Relaxed structures: SnGe5

In SnGe5, one Sn atom in 6 was replaced by As or In. All runs used one cell of 36 atoms, in which the atoms and the lattice relaxed.

SnGe5 (Cm), relaxed in r2SCAN:
{"group": "Cm", "cell": {"a": 7.105, "b": 12.334, "c": 6.752, "beta": 90.0}, "sites": [["Ge", "2a", 0.1886, 0.5, 0.454], ["Ge", "2a", 0.3114, 0, 0.9538], ["Ge", "4b", 0.1612, 0.1759, 0.4293], ["Ge", "4b", 0.1613, 0.1692, 0.0621], ["Ge", "4b", 0.3388, 0.3308, 0.562], ["Ge", "4b", 0.3388, 0.3241, 0.9292], ["Sn", "2a", 0.1687, 0.5, 0.0635], ["Sn", "2a", 0.3313, 0, 0.5634]]}

SnGe5 (Cm), relaxed in PBEsol:
{"group": "Cm", "cell": {"a": 7.121, "b": 12.332, "c": 6.748, "beta": 90.01}, "sites": [["Ge", "2a", 0.1867, 0.5, 0.0461], ["Ge", "2a", 0.3134, 0, 0.5459], ["Ge", "4b", 0.1595, 0.1758, 0.071], ["Ge", "4b", 0.1623, 0.1694, 0.4378], ["Ge", "4b", 0.3376, 0.3306, 0.9377], ["Ge", "4b", 0.3405, 0.3242, 0.5708], ["Sn", "2a", 0.1699, 0.5, 0.4368], ["Sn", "2a", 0.3301, 0, 0.9367]]}

As substituting for Sn in SnGe5 (Cm), 1 in 6, relaxed in r2SCAN:
36
Lattice="-6.1719 3.5591 -6.7232 6.1719 3.5591 -6.7232 0 -7.1025 -6.7149" pbc="T T T"
Ge -2.167 -1.121 -17.277
Ge 2.167 -1.121 -17.277
Ge 0 2.253 -17.131
Ge -3.983 -2.42 -13.899
Ge 3.983 -2.42 -13.899
Ge -2.159 1.125 -13.899
Ge 2.159 1.125 -13.899
Ge 0 4.891 -13.755
Ge 0 -2.221 -13.742
Ge -2.071 -1.16 -12.988
Ge 2.071 -1.16 -12.988
Sn 0 2.359 -13.023
Ge -4.027 2.425 -10.585
Ge 4.027 2.425 -10.585
Ge -2.118 -1.153 -10.498
Ge 2.118 -1.153 -10.498
Ge 0 2.25 -10.394
Ge 0 -4.794 -10.335
Ge -4.073 -2.403 -9.652
Ge 4.073 -2.403 -9.652
As 0 -2.312 -9.671
Ge -2.075 1.174 -9.666
Ge 2.075 1.174 -9.666
Sn 0 4.78 -9.657
Ge -2.164 1.149 -7.189
Ge 2.164 1.149 -7.189
Ge 0 -2.235 -7.135
Ge -2.086 -1.155 -6.355
Ge 2.086 -1.155 -6.355
Sn 0 -4.768 -6.336
Ge -4.084 2.395 -6.309
Sn 0 2.363 -6.273
Ge 4.084 2.395 -6.309
Sn 0 -2.344 -2.936
Ge -2.098 1.175 -2.941
Ge 2.098 1.175 -2.941

As substituting for Sn in SnGe5 (Cm), 1 in 6, relaxed in PBEsol:
36
Lattice="-6.1691 3.5554 -6.7095 6.1691 3.5554 -6.7095 0 -7.0943 -6.7007" pbc="T T T"
Ge -2.168 -1.122 -17.242
Ge 2.168 -1.122 -17.242
Ge 0 2.251 -17.101
Ge -3.977 -2.413 -13.869
Ge 3.977 -2.413 -13.869
Ge -2.156 1.125 -13.869
Ge 2.156 1.125 -13.869
Ge 0 -2.215 -13.717
Ge 0 4.892 -13.725
Ge -2.068 -1.157 -12.954
Ge 2.068 -1.157 -12.954
Sn 0 2.362 -12.996
Ge -4.032 2.42 -10.568
Ge 4.032 2.42 -10.568
Ge -2.117 -1.158 -10.468
Ge 2.117 -1.158 -10.468
Ge 0 2.244 -10.37
Ge 0 -4.784 -10.305
Ge -4.076 -2.402 -9.632
Ge 4.076 -2.402 -9.632
As 0 -2.313 -9.649
Ge -2.08 1.174 -9.649
Ge 2.08 1.174 -9.649
Sn 0 4.773 -9.644
Ge -2.16 1.153 -7.175
Ge 2.16 1.153 -7.175
Ge 0 -2.234 -7.119
Sn 0 -4.764 -6.332
Ge -2.083 -1.152 -6.347
Ge 2.083 -1.152 -6.347
Ge -4.081 2.395 -6.297
Sn 0 2.364 -6.255
Ge 4.081 2.395 -6.297
Sn 0 -2.344 -2.929
Ge -2.095 1.171 -2.935
Ge 2.095 1.171 -2.935

In substituting for Sn in SnGe5 (Cm), 1 in 6, relaxed in r2SCAN:
36
Lattice="-6.1558 3.5452 -6.7581 6.1558 3.5452 -6.7581 0 -7.094 -6.76" pbc="T T T"
Ge -2.168 -1.129 -17.371
Ge 2.168 -1.129 -17.371
Ge 0 2.211 -17.207
Ge -3.998 -2.414 -14.005
Ge 3.998 -2.414 -14.005
Ge -2.171 1.133 -14.007
Ge 2.171 1.133 -14.007
Ge 0 -2.222 -13.823
Ge 0 4.863 -13.83
Ge -2.099 -1.149 -13.092
Ge 2.099 -1.149 -13.092
Sn 0 2.33 -13.084
Ge -2.143 -1.148 -10.621
Ge 2.143 -1.148 -10.621
Ge -3.982 2.414 -10.608
Ge 3.982 2.414 -10.608
Ge 0 -4.855 -10.442
Ge 0 2.214 -10.443
Ge -4.063 -2.375 -9.729
Ge 4.063 -2.375 -9.729
In 0 -2.337 -9.712
Ge -2.088 1.134 -9.72
Ge 2.088 1.134 -9.72
Sn 0 4.752 -9.702
Ge -2.161 1.122 -7.241
Ge 2.161 1.122 -7.241
Ge 0 -2.213 -7.103
Sn 0 -4.732 -6.324
Ge -2.07 -1.165 -6.322
Ge 2.07 -1.165 -6.322
Sn 0 2.328 -6.311
Ge -4.071 2.392 -6.336
Ge 4.071 2.392 -6.336
Sn 0 -2.341 -2.954
Ge -2.072 1.153 -2.965
Ge 2.072 1.153 -2.965

In substituting for Sn in SnGe5 (Cm), 1 in 6, relaxed in PBEsol:
36
Lattice="-6.1493 3.5413 -6.7415 6.1493 3.5413 -6.7415 0 -7.0866 -6.7436" pbc="T T T"
Ge -2.166 -1.13 -17.328
Ge 2.166 -1.13 -17.328
Ge 0 2.208 -17.163
Ge -3.995 -2.409 -13.971
Ge 3.995 -2.409 -13.971
Ge -2.169 1.135 -13.973
Ge 2.169 1.135 -13.973
Ge 0 -2.219 -13.787
Ge 0 4.859 -13.794
Ge -2.097 -1.146 -13.061
Ge 2.097 -1.146 -13.061
Sn 0 2.329 -13.053
Ge -2.136 -1.151 -10.594
Ge 2.136 -1.151 -10.594
Ge -3.977 2.409 -10.58
Ge 3.977 2.409 -10.58
Ge 0 -4.847 -10.412
Ge 0 2.21 -10.414
Ge -4.058 -2.374 -9.707
Ge 4.058 -2.374 -9.707
In 0 -2.338 -9.691
Ge -2.085 1.129 -9.697
Ge 2.085 1.129 -9.697
Sn 0 4.745 -9.679
Ge -2.158 1.122 -7.222
Ge 2.158 1.122 -7.222
Ge 0 -2.209 -7.09
Sn 0 -4.724 -6.31
Ge -2.067 -1.162 -6.306
Ge 2.067 -1.162 -6.306
Sn 0 2.327 -6.296
Ge -4.066 2.392 -6.321
Ge 4.066 2.392 -6.321
Ge -2.069 1.149 -2.959
Ge 2.069 1.149 -2.959
Sn 0 -2.341 -2.949
